Sn2Bi2TeS4 (Cm)

This crystal was built from Sn2Sb2Se5 (Cm; itself made from Ge2Sb2Te5 by substitution) by replacing Se by Te, then replacing Sb by Bi, then replacing 80% of the Te by S in an ordered pattern.

Method
The geometry is from r2SCAN (our DFT code, 500 eV cutoff) under symmetry constraints. Single-point runs followed with the hybrid HSE06 (VASP). Values from PBEsol (our DFT code) follow a separate relaxation.

Computing times, on virtual CPUs of a shared AMD EPYC server
Method | k-points | One run
r2SCAN (our DFT code) | 5×5×4 | 2.3 min on 1 CPU
PBEsol (our DFT code) | 5×5×4 | 73 s on 1 CPU
HSE06 (VASP) | 3×3×2 | not given
One run is the wall time to compute the 9-atom cell from scratch, at fixed geometry with those k-points, plus any analysis of its bands, orbitals and charges, which differs between methods.

Spin-orbit coupling is left out of the properties listed below, though the crystal holds Bi and Te. The formation energy's elemental references include the S8 molecule.

Structure
Monoclinic, Cm (No. 8), with a = 13.627 Å, b = 5.683 Å, c = 9.612 Å, β = 134.7°
S 2a (0.8027, 0, 0.160), 2a (0.0198, 0, 0.047), 2a (0.5642, 0, 0.375), 2a (0.2353, 0, 0.833)
Te 2a (0.4103, 0, 0.609)
Sn 2a (0.4948, 0, 0.015), 2a (0.0799, 0, 0.371)
Bi 2a (0.6946, 0, 0.788), 2a (0.2983, 0, 0.202)

Properties
Property | r2SCAN | HSE06 | PBEsol
Band gap (eV) | 0.38 | 0.55 | 0.09
Formation energy (eV/atom) | −0.371 | n/a | −0.358
Volume per atom (Å³) | 29.37 | n/a | 27.91
Harmonic-mean electron mass (m_e) | 0.283 | n/a | n/a
Harmonic-mean hole mass (m_e) | 0.22 | n/a | n/a

In r2SCAN the valence edge is mainly S p and Sn s.

Stability
At 0 K, r2SCAN finds it unstable, with imaginary vibration at the zone centre (down to 45i cm⁻¹). Its r2SCAN energy of mixing from Sn2Bi2Te5 and Sn2Bi2S5 in the Cm structure is −3 meV/atom.